Relaxed structures: ZnTe

In ZnTe, one Zn atom in 18 was replaced by Ag or Bi. All runs used one cell of 36 atoms, in which the atoms and the lattice relaxed.

Ag substituting for Zn in ZnTe (P63mc), 1 in 18, relaxed in r2SCAN (our DFT code):
{"group": "R3m", "cell": {"a": 12.949, "c": 21.35}, "sites": [["Ag", "3a", 0, 0, 0.892], ["Te", "3a", 0, 0, 0.0199], ["Te", "3a", 0, 0, 0.3487], ["Te", "3a", 0, 0, 0.6824], ["Te", "9b", 0.2191, 0.4382, 0.5131], ["Te", "9b", 0.2216, 0.4431, 0.85], ["Te", "9b", 0.2221, 0.111, 0.515], ["Te", "18c", 0.0013, 0.3344, 0.6814], ["Zn", "3a", 0, 0, 0.2241], ["Zn", "3a", 0, 0, 0.558], ["Zn", "9b", 0.2211, 0.4421, 0.3902], ["Zn", "9b", 0.2212, 0.1106, 0.0592], ["Zn", "9b", 0.2219, 0.4439, 0.0571], ["Zn", "18c", 0.0003, 0.3352, 0.2238]]}

Ag substituting for Zn in ZnTe (P63mc), 1 in 18, relaxed in PBEsol (our DFT code):
{"group": "R3m", "cell": {"a": 12.842, "c": 21.163}, "sites": [["Ag", "3a", 0, 0, 0.892], ["Te", "3a", 0, 0, 0.0192], ["Te", "3a", 0, 0, 0.3486], ["Te", "3a", 0, 0, 0.6825], ["Te", "9b", 0.2197, 0.4395, 0.5133], ["Te", "9b", 0.2215, 0.4431, 0.85], ["Te", "9b", 0.222, 0.111, 0.515], ["Te", "18c", 0.0014, 0.3344, 0.6815], ["Zn", "3a", 0, 0, 0.224], ["Zn", "3a", 0, 0, 0.558], ["Zn", "9b", 0.2211, 0.1106, 0.0592], ["Zn", "9b", 0.2211, 0.4423, 0.3902], ["Zn", "9b", 0.2219, 0.4439, 0.0571], ["Zn", "18c", 0.0003, 0.3353, 0.2237]]}

Ag substituting for Zn in ZnTe (P63mc), 1 in 18, relaxed in r2SCAN+rVV10 (our DFT code):
{"group": "R3m", "cell": {"a": 12.873, "c": 21.245}, "sites": [["Ag", "3a", 0, 0, 0.8924], ["Te", "3a", 0, 0, 0.0199], ["Te", "3a", 0, 0, 0.3486], ["Te", "3a", 0, 0, 0.6823], ["Te", "9b", 0.2192, 0.4385, 0.5129], ["Te", "9b", 0.2215, 0.4431, 0.85], ["Te", "9b", 0.2221, 0.1111, 0.515], ["Te", "18c", 0.0014, 0.3344, 0.6814], ["Zn", "3a", 0, 0, 0.2241], ["Zn", "3a", 0, 0, 0.5579], ["Zn", "9b", 0.2211, 0.4423, 0.3901], ["Zn", "9b", 0.2213, 0.1107, 0.0593], ["Zn", "9b", 0.2219, 0.4439, 0.0572], ["Zn", "18c", 0.0002, 0.3352, 0.2238]]}

Ag substituting for Zn in ZnTe (P63mc), 1 in 18, relaxed in HSE06 (our DFT code):
{"group": "R3m", "cell": {"a": 13.003, "c": 21.499}, "sites": [["Ag", "3a", 0, 0, 0.892], ["Te", "3a", 0, 0, 0.0196], ["Te", "3a", 0, 0, 0.3486], ["Te", "3a", 0, 0, 0.6822], ["Te", "9b", 0.2191, 0.4383, 0.5128], ["Te", "9b", 0.2216, 0.4433, 0.8499], ["Te", "9b", 0.222, 0.111, 0.5149], ["Te", "18c", 0.0014, 0.3345, 0.6814], ["Zn", "3a", 0, 0, 0.2243], ["Zn", "3a", 0, 0, 0.558], ["Zn", "9b", 0.2208, 0.1104, 0.0594], ["Zn", "9b", 0.2211, 0.4421, 0.3902], ["Zn", "9b", 0.222, 0.4439, 0.0572], ["Zn", "18c", 0, 0.335, 0.224]]}

Ag substituting for Zn in ZnTe (P63mc), 1 in 18, relaxed in LDA (CP2K):
{"group": "R3m", "cell": {"a": 12.756, "c": 21.034}, "sites": [["Ag", "3a", 0, 0, 0.8919], ["Te", "3a", 0, 0, 0.0194], ["Te", "3a", 0, 0, 0.3487], ["Te", "3a", 0, 0, 0.6825], ["Te", "9b", 0.2195, 0.4389, 0.5131], ["Te", "9b", 0.2215, 0.4431, 0.85], ["Te", "9b", 0.2219, 0.111, 0.515], ["Te", "18c", 0.0014, 0.3344, 0.6814], ["Zn", "3a", 0, 0, 0.224], ["Zn", "3a", 0, 0, 0.5581], ["Zn", "9b", 0.221, 0.4421, 0.3901], ["Zn", "9b", 0.2213, 0.1107, 0.0592], ["Zn", "9b", 0.222, 0.4439, 0.0572], ["Zn", "18c", 0.0005, 0.3353, 0.2238]]}

Bi substituting for Zn in ZnTe (P63mc), 1 in 18, spin-polarized, relaxed in r2SCAN (our DFT code):
{"group": "R3m", "cell": {"a": 13.02, "c": 21.662}, "sites": [["Bi", "3a", 0, 0, 0.9055], ["Te", "3a", 0, 0, 0.0417], ["Te", "3a", 0, 0, 0.3487], ["Te", "3a", 0, 0, 0.6793], ["Te", "9b", 0.2121, 0.4242, 0.5061], ["Te", "9b", 0.2204, 0.4408, 0.8526], ["Te", "9b", 0.222, 0.4439, 0.1808], ["Te", "18c", 0.0001, 0.3303, 0.0135], ["Zn", "3a", 0, 0, 0.2246], ["Zn", "3a", 0, 0, 0.5556], ["Zn", "9b", 0.2177, 0.4353, 0.7302], ["Zn", "9b", 0.2206, 0.4412, 0.3838], ["Zn", "9b", 0.222, 0.444, 0.057], ["Zn", "18c", 0.0006, 0.3313, 0.5571]]}

Bi substituting for Zn in ZnTe (P63mc), 1 in 18, spin-polarized, relaxed in PBEsol (our DFT code):
{"group": "R3m", "cell": {"a": 12.937, "c": 21.453}, "sites": [["Bi", "3a", 0, 0, 0.9007], ["Te", "3a", 0, 0, 0.0388], ["Te", "3a", 0, 0, 0.3488], ["Te", "3a", 0, 0, 0.6801], ["Te", "9b", 0.2109, 0.4219, 0.5066], ["Te", "9b", 0.2209, 0.4417, 0.8519], ["Te", "9b", 0.2221, 0.4442, 0.1814], ["Te", "18c", 0.0007, 0.3309, 0.014], ["Zn", "3a", 0, 0, 0.2246], ["Zn", "3a", 0, 0, 0.5563], ["Zn", "9b", 0.218, 0.436, 0.7291], ["Zn", "9b", 0.2207, 0.4414, 0.3838], ["Zn", "9b", 0.222, 0.111, 0.3908], ["Zn", "18c", 0.0021, 0.3344, 0.2244]]}

Bi substituting for Zn in ZnTe (P63mc), 1 in 18, spin-polarized, relaxed in r2SCAN+rVV10 (our DFT code):
{"group": "R3m", "cell": {"a": 12.921, "c": 21.586}, "sites": [["Bi", "3a", 0, 0, 0.9089], ["Te", "3a", 0, 0, 0.045], ["Te", "3a", 0, 0, 0.3486], ["Te", "3a", 0, 0, 0.6782], ["Te", "9b", 0.2136, 0.4272, 0.5051], ["Te", "9b", 0.2201, 0.4402, 0.8532], ["Te", "9b", 0.2217, 0.4434, 0.1804], ["Te", "18c", 0.0037, 0.3369, 0.6798], ["Zn", "3a", 0, 0, 0.2247], ["Zn", "3a", 0, 0, 0.5547], ["Zn", "9b", 0.2172, 0.4344, 0.7312], ["Zn", "9b", 0.2206, 0.4413, 0.3831], ["Zn", "9b", 0.2218, 0.4437, 0.057], ["Zn", "18c", 0.0013, 0.3369, 0.2236]]}

Bi substituting for Zn in ZnTe (P63mc), 1 in 18, spin-polarized, relaxed in HSE06 (our DFT code):
{"group": "R3m", "cell": {"a": 13.071, "c": 21.756}, "sites": [["Bi", "3a", 0, 0, 0.9082], ["Te", "3a", 0, 0, 0.0433], ["Te", "3a", 0, 0, 0.3484], ["Te", "3a", 0, 0, 0.679], ["Te", "9b", 0.2135, 0.427, 0.5062], ["Te", "9b", 0.2204, 0.4407, 0.8527], ["Te", "9b", 0.222, 0.4439, 0.1806], ["Te", "18c", 0, 0.3302, 0.0133], ["Zn", "3a", 0, 0, 0.2242], ["Zn", "3a", 0, 0, 0.5552], ["Zn", "9b", 0.2174, 0.4349, 0.7303], ["Zn", "9b", 0.2206, 0.4412, 0.3839], ["Zn", "9b", 0.222, 0.4439, 0.0568], ["Zn", "18c", 0.0015, 0.3317, 0.5567]]}

Bi substituting for Zn in ZnTe (P63mc), 1 in 18, spin-polarized, relaxed in LDA (CP2K):
{"group": "R3m", "cell": {"a": 12.851, "c": 21.311}, "sites": [["Bi", "3a", 0, 0, 0.9003], ["Te", "3a", 0, 0, 0.0385], ["Te", "3a", 0, 0, 0.3488], ["Te", "3a", 0, 0, 0.6802], ["Te", "9b", 0.2106, 0.4211, 0.5065], ["Te", "9b", 0.2209, 0.4418, 0.8519], ["Te", "9b", 0.2221, 0.4442, 0.1814], ["Te", "18c", 0.0007, 0.3309, 0.014], ["Zn", "3a", 0, 0, 0.2246], ["Zn", "3a", 0, 0, 0.5564], ["Zn", "9b", 0.2181, 0.4362, 0.7291], ["Zn", "9b", 0.2206, 0.4413, 0.3838], ["Zn", "9b", 0.2221, 0.111, 0.3908], ["Zn", "18c", 0.0022, 0.3344, 0.2244]]}
